Relaxed structures: MoP

Shear strain was applied to MoP between [11-20] and [1-100]. The strain is the decrease of the right angle between them, in hundredths of a radian. Only the atoms relaxed in the strained cells.

MoP (P-6m2), +0.75% shear strain between [11-20] and [1-100], relaxed in r2SCAN (our DFT code):
{"group": "Pm", "cell": {"a": 3.225, "b": 3.181, "c": 3.235, "beta": 119.68}, "sites": [["Mo", "1a", 0, 0, 0.0006], ["P", "1b", 0.3333, 0.5, 0.6661]]}

MoP (P-6m2), +0.75% shear strain between [11-20] and [1-100], relaxed in PBEsol (our DFT code):
{"group": "Pm", "cell": {"a": 3.196, "b": 3.173, "c": 3.207, "beta": 119.68}, "sites": [["Mo", "1a", 0, 0, 0.0006], ["P", "1b", 0.3333, 0.5, 0.666]]}

MoP (P-6m2), +0.75% shear strain between [11-20] and [1-100], relaxed in r2SCAN+D3(BJ)-ATM (our DFT code):
{"group": "Pm", "cell": {"a": 3.212, "b": 3.175, "c": 3.223, "beta": 119.68}, "sites": [["Mo", "1a", 0, 0, 0.0006], ["P", "1b", 0.3333, 0.5, 0.6661]]}

MoP (P-6m2), +0.75% shear strain between [11-20] and [1-100], relaxed in HSE06 (our DFT code):
{"group": "Pm", "cell": {"a": 3.191, "b": 3.173, "c": 3.201, "beta": 119.68}, "sites": [["Mo", "1a", 0, 0, 0.0006], ["P", "1b", 0.3333, 0.5, 0.6661]]}

MoP (P-6m2), +1.5% shear strain between [11-20] and [1-100], relaxed in r2SCAN (our DFT code):
{"group": "Pm", "cell": {"a": 3.214, "b": 3.181, "c": 3.235, "beta": 119.35}, "sites": [["Mo", "1a", 0, 0, 0.0012], ["P", "1b", 0.3334, 0.5, 0.6655]]}

MoP (P-6m2), +1.5% shear strain between [11-20] and [1-100], relaxed in PBEsol (our DFT code):
{"group": "Pm", "cell": {"a": 3.186, "b": 3.173, "c": 3.207, "beta": 119.35}, "sites": [["Mo", "1a", 0, 0, 0.0013], ["P", "1b", 0.3334, 0.5, 0.6654]]}

MoP (P-6m2), +1.5% shear strain between [11-20] and [1-100], relaxed in r2SCAN+D3(BJ)-ATM (our DFT code):
{"group": "Pm", "cell": {"a": 3.202, "b": 3.175, "c": 3.223, "beta": 119.35}, "sites": [["Mo", "1a", 0, 0, 0.0012], ["P", "1b", 0.3334, 0.5, 0.6655]]}

MoP (P-6m2), +1.5% shear strain between [11-20] and [1-100], relaxed in HSE06 (our DFT code):
{"group": "Pm", "cell": {"a": 3.18, "b": 3.173, "c": 3.201, "beta": 119.35}, "sites": [["Mo", "1a", 0, 0, 0.0012], ["P", "1b", 0.3334, 0.5, 0.6655]]}

MoP (P-6m2), +2.25% shear strain between [11-20] and [1-100], relaxed in r2SCAN (our DFT code):
{"group": "Pm", "cell": {"a": 3.204, "b": 3.181, "c": 3.235, "beta": 119.03}, "sites": [["Mo", "1a", 0, 0, 0.0017], ["P", "1b", 0.3334, 0.5, 0.6649]]}

MoP (P-6m2), +2.25% shear strain between [11-20] and [1-100], relaxed in PBEsol (our DFT code):
{"group": "Pm", "cell": {"a": 3.176, "b": 3.173, "c": 3.207, "beta": 119.03}, "sites": [["Mo", "1a", 0, 0, 0.0019], ["P", "1b", 0.3334, 0.5, 0.6648]]}

MoP (P-6m2), +2.25% shear strain between [11-20] and [1-100], relaxed in AM05 (VASP):
{"group": "Pm", "cell": {"a": 3.165, "b": 3.168, "c": 3.196, "beta": 119.03}, "sites": [["Mo", "1a", 0, 0, 0.9981], ["P", "1b", 0.6666, 0.5, 0.3353]]}

MoP (P-6m2), +2.25% shear strain between [11-20] and [1-100], relaxed in r2SCAN+D3(BJ)-ATM (our DFT code):
{"group": "Pm", "cell": {"a": 3.191, "b": 3.175, "c": 3.223, "beta": 119.03}, "sites": [["Mo", "1a", 0, 0, 0.0018], ["P", "1b", 0.3334, 0.5, 0.6649]]}

MoP (P-6m2), +2.25% shear strain between [11-20] and [1-100], relaxed in HSE06 (our DFT code):
{"group": "Pm", "cell": {"a": 3.17, "b": 3.173, "c": 3.201, "beta": 119.03}, "sites": [["Mo", "1a", 0, 0, 0.9983], ["P", "1b", 0.6666, 0.5, 0.3351]]}

MoP (P-6m2), +2.25% shear strain between [11-20] and [1-100], relaxed in vdW-DF-C09 (SIESTA):
{"group": "Pm", "cell": {"a": 3.189, "b": 3.198, "c": 3.221, "beta": 119.03}, "sites": [["Mo", "1a", 0, 0, 0.998], ["P", "1b", 0.6666, 0.5, 0.3353]]}
